Relaxed structures: MnFe3

Hydrostatic pressure was applied to MnFe3. The atoms and the lattice relaxed at each pressure.

MnFe3 (C2/m), spin-polarized, relaxed in PBE (GPAW) (doubtful):
{"group": "C2/m", "cell": {"a": 8.328, "b": 2.485, "c": 4.37, "beta": 99.51}, "sites": [["Fe", "2b", 0, 0.5, 0], ["Fe", "4i", 0.2465, 0.5, 0.7473], ["Mn", "2c", 0, 0, 0.5]]}

MnFe3 (C2/m), spin-polarized, relaxed in LDA (VASP) (doubtful):
{"group": "C2/m", "cell": {"a": 7.951, "b": 2.396, "c": 4.152, "beta": 100.08}, "sites": [["Fe", "2b", 0, 0.5, 0], ["Fe", "4i", 0.2492, 0, 0.2494], ["Mn", "2c", 0, 0, 0.5]]}

MnFe3 (C2/m), at 2 GPa, spin-polarized, relaxed in PBE (GPAW) (doubtful):
{"group": "C2/m", "cell": {"a": 8.283, "b": 2.475, "c": 4.344, "beta": 99.55}, "sites": [["Fe", "2b", 0, 0.5, 0], ["Fe", "4i", 0.2468, 0.5, 0.7473], ["Mn", "2c", 0, 0, 0.5]]}

MnFe3 (C2/m), at 2 GPa, spin-polarized, relaxed in LDA (VASP) (doubtful):
{"group": "C2/m", "cell": {"a": 7.938, "b": 2.391, "c": 4.142, "beta": 100.05}, "sites": [["Fe", "2b", 0, 0.5, 0], ["Fe", "4i", 0.2493, 0, 0.2492], ["Mn", "2c", 0, 0, 0.5]]}
